Relaxed structures: Mn5B2Ge

In Mn5B2Ge, one B atom in 8 was replaced by O or S. All runs used one cell of 32 atoms, in which the atoms and the lattice relaxed.

Mn5B2Ge (Fmmm), spin-polarized, relaxed in r2SCAN:
{"group": "Fmmm", "cell": {"a": 7.983, "b": 7.984, "c": 10.762}, "sites": [["B", "8g", 0.1182, 0, 0.5], ["B", "8h", 0, 0.1183, 0], ["Ge", "8f", 0.25, 0.25, 0.25], ["Mn", "8e", 0.25, 0.25, 0], ["Mn", "16m", 0, 0.1704, 0.3686], ["Mn", "16n", 0.171, 0, 0.1313]]}

Mn5B2Ge (Fmmm), spin-polarized, relaxed in r2SCAN+rVV10:
{"group": "Fmmm", "cell": {"a": 7.955, "b": 7.958, "c": 10.679}, "sites": [["B", "8g", 0.1188, 0, 0.5], ["B", "8h", 0, 0.1188, 0], ["Ge", "8f", 0.25, 0.25, 0.25], ["Mn", "8e", 0.25, 0.25, 0], ["Mn", "16m", 0, 0.1697, 0.3678], ["Mn", "16n", 0.1701, 0, 0.1321]]}

O substituting for B in Mn5B2Ge (Fmmm), 1 in 8, spin-polarized, relaxed in r2SCAN:
{"group": "Amm2", "cell": {"a": 7.964, "b": 10.681, "c": 8.225}, "sites": [["B", "2a", 0, 0, 0.1098], ["B", "2b", 0.5, 0, 0.6286], ["B", "2b", 0.5, 0, 0.8654], ["B", "4c", 0.1181, 0, 0.7595], ["B", "4c", 0.3827, 0, 0.2442], ["Ge", "8f", 0.2506, 0.248, 0.4942], ["Mn", "4c", 0.2489, 0, 0.5003], ["Mn", "4c", 0.252, 0, 0.9947], ["Mn", "4d", 0, 0.1326, 0.9211], ["Mn", "4d", 0, 0.144, 0.6046], ["Mn", "4e", 0.5, 0.1295, 0.4149], ["Mn", "4e", 0.5, 0.1323, 0.0754], ["Mn", "8f", 0.1711, 0.1309, 0.2393], ["Mn", "8f", 0.3283, 0.1322, 0.7472], ["O", "2a", 0, 0, 0.444]]}

O substituting for B in Mn5B2Ge (Fmmm), 1 in 8, spin-polarized, relaxed in PBEsol:
{"group": "Amm2", "cell": {"a": 7.763, "b": 10.267, "c": 8.012}, "sites": [["B", "2a", 0, 0, 0.1117], ["B", "2b", 0.5, 0, 0.6235], ["B", "2b", 0.5, 0, 0.8702], ["B", "4c", 0.124, 0, 0.7579], ["B", "4c", 0.3747, 0, 0.2474], ["Ge", "8f", 0.252, 0.2472, 0.4927], ["Mn", "4c", 0.2411, 0, 0.5008], ["Mn", "4c", 0.2507, 0, 0.9962], ["Mn", "4d", 0, 0.1372, 0.9126], ["Mn", "4d", 0, 0.1442, 0.6087], ["Mn", "4e", 0.5, 0.1276, 0.4121], ["Mn", "4e", 0.5, 0.1327, 0.0839], ["Mn", "8f", 0.1648, 0.1365, 0.2373], ["Mn", "8f", 0.3345, 0.1333, 0.7463], ["O", "2a", 0, 0, 0.4505]]}

S substituting for B in Mn5B2Ge (Fmmm), 1 in 8, spin-polarized, relaxed in r2SCAN:
{"group": "Amm2", "cell": {"a": 8.002, "b": 10.767, "c": 8.15}, "sites": [["B", "2a", 0, 0, 0.1135], ["B", "2b", 0.5, 0, 0.63], ["B", "2b", 0.5, 0, 0.8647], ["B", "4c", 0.1195, 0, 0.7539], ["B", "4c", 0.382, 0, 0.2498], ["Ge", "8f", 0.2524, 0.2477, 0.4968], ["Mn", "4c", 0.2501, 0, 0.5009], ["Mn", "4c", 0.2513, 0, 0.9984], ["Mn", "4d", 0, 0.1304, 0.9238], ["Mn", "4d", 0, 0.1454, 0.6054], ["Mn", "4e", 0.5, 0.1278, 0.0766], ["Mn", "4e", 0.5, 0.1327, 0.417], ["Mn", "8f", 0.1741, 0.1352, 0.2404], ["Mn", "8f", 0.3284, 0.132, 0.7515], ["S", "2a", 0, 0, 0.3854]]}

S substituting for B in Mn5B2Ge (Fmmm), 1 in 8, spin-polarized, relaxed in PBEsol:
{"group": "Amm2", "cell": {"a": 7.862, "b": 10.307, "c": 7.977}, "sites": [["B", "2a", 0, 0, 0.1067], ["B", "2b", 0.5, 0, 0.63], ["B", "2b", 0.5, 0, 0.8717], ["B", "4c", 0.1246, 0, 0.7532], ["B", "4c", 0.3798, 0, 0.2487], ["Ge", "8f", 0.2516, 0.2492, 0.4987], ["Mn", "4c", 0.2515, 0, 0.9971], ["Mn", "4c", 0.2553, 0, 0.5062], ["Mn", "4d", 0, 0.1353, 0.9125], ["Mn", "4d", 0, 0.1386, 0.5989], ["Mn", "4e", 0.5, 0.131, 0.4156], ["Mn", "4e", 0.5, 0.1317, 0.0828], ["Mn", "8f", 0.1694, 0.1331, 0.2453], ["Mn", "8f", 0.3345, 0.134, 0.7505], ["S", "2a", 0, 0, 0.3832]]}

S substituting for B in Mn5B2Ge (Fmmm), 1 in 8, spin-polarized, relaxed in r2SCAN+rVV10:
{"group": "Amm2", "cell": {"a": 7.975, "b": 10.696, "c": 8.121}, "sites": [["B", "2a", 0, 0, 0.1132], ["B", "2b", 0.5, 0, 0.6296], ["B", "2b", 0.5, 0, 0.8656], ["B", "4c", 0.1199, 0, 0.7537], ["B", "4c", 0.3815, 0, 0.25], ["Ge", "8f", 0.2524, 0.2479, 0.4968], ["Mn", "4c", 0.2502, 0, 0.5011], ["Mn", "4c", 0.2513, 0, 0.9985], ["Mn", "4d", 0, 0.1311, 0.923], ["Mn", "4d", 0, 0.1456, 0.6048], ["Mn", "4e", 0.5, 0.1287, 0.0776], ["Mn", "4e", 0.5, 0.1333, 0.4165], ["Mn", "8f", 0.1733, 0.1358, 0.2409], ["Mn", "8f", 0.3292, 0.1326, 0.7513], ["S", "2a", 0, 0, 0.3851]]}

S substituting for B in Mn5B2Ge (Fmmm), 1 in 8, spin-polarized, relaxed in HSE06 (doubtful):
{"group": "Amm2", "cell": {"a": 8.285, "b": 11.335, "c": 9.484}, "sites": [["B", "2a", 0, 0, 0.0934], ["B", "2b", 0.5, 0, 0.6855], ["B", "2b", 0.5, 0, 0.8729], ["B", "4c", 0.1067, 0, 0.7714], ["B", "4c", 0.3944, 0, 0.2165], ["Ge", "8f", 0.2531, 0.2381, 0.4979], ["Mn", "4c", 0.2457, 0, 0.9978], ["Mn", "4c", 0.2936, 0, 0.5207], ["Mn", "4d", 0, 0.1428, 0.6216], ["Mn", "4d", 0, 0.1487, 0.9108], ["Mn", "4e", 0.5, 0.1408, 0.3648], ["Mn", "4e", 0.5, 0.1429, 0.0744], ["Mn", "8f", 0.1766, 0.131, 0.2379], ["Mn", "8f", 0.3232, 0.1367, 0.7607], ["S", "2a", 0, 0, 0.406]]}
